Relaxed structures: Zn3MoN4

In Zn3MoN4, every Zn atom was replaced by Co, Cu, Cd or Hg. Each began in the structure of Zn3MoN4, and the atoms and the lattice relaxed within its symmetry.

Zn3MoN4 (Pmn21), relaxed in r2SCAN+rVV10:
{"group": "Pmn2_1", "cell": {"a": 6.48, "b": 5.605, "c": 5.282}, "sites": [["Mo", "2a", 0, 0.17, 0.4995], ["N", "2a", 0, 0.1708, 0.8498], ["N", "2a", 0, 0.8563, 0.3831], ["N", "4b", 0.2372, 0.3268, 0.3836], ["Zn", "2a", 0, 0.8327, 0.9998], ["Zn", "4b", 0.2486, 0.6677, 0.5008]]}

Zn3MoN4 (Pmn21), relaxed in HISS:
{"group": "Pmn2_1", "cell": {"a": 6.487, "b": 5.612, "c": 5.272}, "sites": [["Mo", "2a", 0, 0.1702, 0.4999], ["N", "2a", 0, 0.1718, 0.8457], ["N", "2a", 0, 0.8609, 0.3854], ["N", "4b", 0.234, 0.3247, 0.3856], ["Zn", "2a", 0, 0.8339, 0.9988], ["Zn", "4b", 0.2484, 0.6677, 0.4999]]}

Co3MoN4 (Pmn21), unstable to distortion according to a learned potential, relaxed in PBEsol:
{"group": "Pmn2_1", "cell": {"a": 5.992, "b": 5.121, "c": 5.062}, "sites": [["Co", "2a", 0, 0.809, 0.0432], ["Co", "4b", 0.2231, 0.3088, 0.9952], ["Mo", "2a", 0, 0.1924, 0.4844], ["N", "2a", 0, 0.1111, 0.86], ["N", "2a", 0, 0.8235, 0.4105], ["N", "4b", 0.227, 0.6487, 0.8562]]}

Co3MoN4 (Pmn21), unstable to distortion according to a learned potential, relaxed in r2SCAN+rVV10:
{"group": "Pmn2_1", "cell": {"a": 6.007, "b": 5.14, "c": 5.08}, "sites": [["Co", "2a", 0, 0.7973, 0.039], ["Co", "4b", 0.2239, 0.3108, 0.9909], ["Mo", "2a", 0, 0.1944, 0.495], ["N", "2a", 0, 0.1074, 0.8686], ["N", "2a", 0, 0.8295, 0.4077], ["N", "4b", 0.2306, 0.65, 0.8544]]}

Co3MoN4 (Pmn21), unstable to distortion according to a learned potential, relaxed in HISS (doubtful: it relaxed to a cell whose proportions differ from the given one's by over 8%):
{"group": "Pmn2_1", "cell": {"a": 6.038, "b": 4.867, "c": 5.34}, "sites": [["Co", "2a", 0, 0.808, 0.0297], ["Co", "4b", 0.2087, 0.3025, 0.0162], ["Mo", "2a", 0, 0.1997, 0.4877], ["N", "2a", 0, 0.1158, 0.8245], ["N", "2a", 0, 0.8378, 0.4011], ["N", "4b", 0.2253, 0.6464, 0.8627]]}

Cu3MoN4 (Pmn21), relaxed in PBEsol:
{"group": "Pmn2_1", "cell": {"a": 6.139, "b": 5.23, "c": 5.43}, "sites": [["Cu", "2a", 0, 0.8632, 0.0222], ["Cu", "4b", 0.2264, 0.3143, 0.0228], ["Mo", "2a", 0, 0.1714, 0.4755], ["N", "2a", 0, 0.1679, 0.8203], ["N", "2a", 0, 0.8266, 0.3807], ["N", "4b", 0.2417, 0.6613, 0.8783]]}

Cu3MoN4 (Pmn21), relaxed in r2SCAN+rVV10:
{"group": "Pmn2_1", "cell": {"a": 6.18, "b": 5.256, "c": 5.437}, "sites": [["Cu", "2a", 0, 0.8605, 0.0205], ["Cu", "4b", 0.2289, 0.3165, 0.0201], ["Mo", "2a", 0, 0.1719, 0.4794], ["N", "2a", 0, 0.1677, 0.8236], ["N", "2a", 0, 0.8301, 0.3809], ["N", "4b", 0.2445, 0.6633, 0.8781]]}

Cu3MoN4 (Pmn21), relaxed in HISS:
{"group": "Pmn2_1", "cell": {"a": 6.279, "b": 5.152, "c": 5.525}, "sites": [["Cu", "2a", 0, 0.8796, 0.0192], ["Cu", "4b", 0.2161, 0.3151, 0.0236], ["Mo", "2a", 0, 0.1806, 0.4774], ["N", "2a", 0, 0.1726, 0.8204], ["N", "2a", 0, 0.854, 0.3758], ["N", "4b", 0.2466, 0.6607, 0.8805]]}

Cd3MoN4 (Pmn21), relaxed in PBEsol:
{"group": "Pmn2_1", "cell": {"a": 6.923, "b": 6.022, "c": 5.733}, "sites": [["Cd", "2a", 0, 0.84, 0.0009], ["Cd", "4b", 0.2477, 0.6716, 0.5038], ["Mo", "2a", 0, 0.1738, 0.4994], ["N", "2a", 0, 0.1745, 0.8215], ["N", "2a", 0, 0.8828, 0.389], ["N", "4b", 0.2225, 0.3197, 0.3912]]}

Cd3MoN4 (Pmn21), relaxed in r2SCAN+rVV10:
{"group": "Pmn2_1", "cell": {"a": 6.955, "b": 6.044, "c": 5.736}, "sites": [["Cd", "2a", 0, 0.8389, 0], ["Cd", "4b", 0.2475, 0.6717, 0.5029], ["Mo", "2a", 0, 0.1739, 0.4997], ["N", "2a", 0, 0.1743, 0.8214], ["N", "2a", 0, 0.884, 0.3899], ["N", "4b", 0.2215, 0.3192, 0.392]]}

Cd3MoN4 (Pmn21), relaxed in HISS:
{"group": "Pmn2_1", "cell": {"a": 6.943, "b": 6.033, "c": 5.703}, "sites": [["Cd", "2a", 0, 0.8409, 0.9993], ["Cd", "4b", 0.2473, 0.6711, 0.5018], ["Mo", "2a", 0, 0.1737, 0.5002], ["N", "2a", 0, 0.1756, 0.8195], ["N", "2a", 0, 0.8863, 0.392], ["N", "4b", 0.2195, 0.3174, 0.3932]]}

Hg3MoN4 (Pmn21), relaxed in PBEsol:
{"group": "Pmn2_1", "cell": {"a": 6.929, "b": 6.038, "c": 5.947}, "sites": [["Hg", "2a", 0, 0.8274, 0.0135], ["Hg", "4b", 0.247, 0.319, 0.017], ["Mo", "2a", 0, 0.1763, 0.4937], ["N", "2a", 0, 0.1728, 0.8012], ["N", "2a", 0, 0.8857, 0.383], ["N", "4b", 0.2227, 0.3244, 0.3878]]}

Hg3MoN4 (Pmn21), relaxed in r2SCAN+rVV10:
{"group": "Pmn2_1", "cell": {"a": 6.982, "b": 6.039, "c": 5.951}, "sites": [["Hg", "2a", 0, 0.8167, 0.0115], ["Hg", "4b", 0.2472, 0.3143, 0.0173], ["Mo", "2a", 0, 0.177, 0.4944], ["N", "2a", 0, 0.1715, 0.8006], ["N", "2a", 0, 0.8872, 0.382], ["N", "4b", 0.2207, 0.3257, 0.3889]]}

Hg3MoN4 (Pmn21), relaxed in HISS:
{"group": "Pmn2_1", "cell": {"a": 6.958, "b": 6.063, "c": 5.865}, "sites": [["Hg", "2a", 0, 0.8283, 0.0083], ["Hg", "4b", 0.2487, 0.6747, 0.5116], ["Mo", "2a", 0, 0.1749, 0.4974], ["N", "2a", 0, 0.1744, 0.804], ["N", "2a", 0, 0.8895, 0.3873], ["N", "4b", 0.2199, 0.3197, 0.3904]]}
